HgMg4Te5 (R3m)

This crystal was derived from HgZn4Te5 (R3m; itself made from ZnTe by substitution) by replacing Zn by Mg.

The geometry is from PBEsol (VASP, 450 eV cutoff) under symmetry constraints. Single-point runs followed with the hybrid HSE06 (VASP). Values from the machine-learned potential PET-MAD-S 1.6 follow a separate relaxation.

Computing times, on virtual CPUs of a shared Intel Xeon server
Method | k-points | One run
PBEsol (VASP) | 7×7×7 | 2.9 min on 1 CPU
r2SCAN+rVV10 (VASP) | 7×7×7 | 27 min on 4 CPUs
HSE06 (VASP) | 4×4×4 | 4.2 min on 16 CPUs
PET-MAD-S 1.6 | n/a | under 1 s on 1 CPU
One run is the wall time to compute the 10-atom cell from scratch, at fixed geometry with those k-points, plus any analysis of its bands, orbitals and charges, which differs between methods.

Spin-orbit coupling is left out of the properties listed below, though the crystal holds Hg and Te.

The crystal is trigonal (R3m). Its primitive cell in POSCAR format:
HgMg4Te5
1.0
4.5732 0 0
2.2866 3.9605 0
0 -2.6404 18.5754
Mg Te Hg
4 5 1
Direct
0.7002 0.5995 0.8993
0.1 0.7999 0.6999
0.4999 0.0001 0.5002
0.3006 0.3989 0.0983
0.0499 0.9001 0.8502
0.4498 0.1005 0.6507
0.8492 0.3017 0.4525
0.2505 0.4991 0.2486
0.6501 0.6998 0.0497
0.8998 0.2004 0.3007

Mg has 4 Te at 2.78 to 2.80 Å; Hg has 4 Te at 2.81 to 2.82 Å.

Property | Method and value
Band gap (eV) | PBEsol gives 0.76, HSE06 gives 1.52
Formation energy (eV/atom) | PBEsol gives −0.681, PET-MAD-S 1.6 gives −0.909
Volume per atom (Å³) | PBEsol gives 33.64, PET-MAD-S 1.6 gives 34.11
Bulk modulus (GPa) | PET-MAD-S 1.6 gives 36
Harmonic-mean electron mass (m_e) | PBEsol gives 0.094
Harmonic-mean hole mass (m_e) | PBEsol gives 0.21

In PBEsol the gap is direct; the valence edge is mainly Te p; the conduction edge is mainly Hg s and Te s. Local-orbital LDA in the program CP2K has no result, as its relaxation didn't settle in 14 steps.

At 0 K, PET-MAD-S 1.6 finds no imaginary vibration in a supercell of 40 atoms.